Computed properties of InTiAlP3 (P3m1)

This crystal was derived from InGaAlP3 (P3m1; itself made from AlP by substitution) by replacing Ga by Ti.

Method
Structure relaxed by PBEsol in the program VASP. Also run on that structure: r2SCAN (VASP). Relaxed separately: the machine-learned potential PET-OMat-S.

Computing times, on virtual CPUs of a shared server
Method | k-points | One run
PBEsol (VASP) | 11×11×4 | 2.6 min on 1 CPU
r2SCAN (VASP) | 11×11×4 | 7.6 min on 2 CPUs
PET-OMat-S | n/a | under 1 s on 1 CPU
One run is the wall time to compute the 6-atom cell from scratch, at fixed geometry with those k-points, plus any analysis of its bands, orbitals and charges, which differs between methods.

The density of states is a broadened average over interpolated bands, and can be 20% or more from the value at the Fermi level itself. The formation energy's elemental references include orthorhombic P. Bulk InTiAlP3 was computed with parallel spins. At its relaxed geometry under PBEsol, the lower of two antiparallel starts ends within 15 meV per magnetic atom, so the true order is left open.

Structure
The crystal is trigonal (P3m1). Its primitive cell in extended XYZ format, in Å:
6
Lattice="3.9666 0 0 -1.9833 3.4352 0 0 0 9.8394" pbc="T T T"
Al 0 2.29 6.609
P 1.983 1.145 0.724
P 0 2.29 4.244
P 0 0 7.341
Ti 0 0 9.779
In 1.983 1.145 3.283

Properties
Property | PBEsol | PET-OMat-S | r2SCAN
Formation energy (eV/atom) | −0.328 | −0.386 | n/a
Spin moment per atom (μB) | 0.15 | n/a | 0.17
Volume per atom (Å³) | 22.35 | 22.96 | n/a
Bulk modulus (GPa) | n/a | 70 | n/a
Density of states at E_F (states/eV per atom) | 0.47 | n/a | 0.32

It has no band gap in PBEsol, and the states at the Fermi level are mainly Ti d.

Stability
At 0 K, PET-OMat-S finds no imaginary vibration in a supercell of 24 atoms.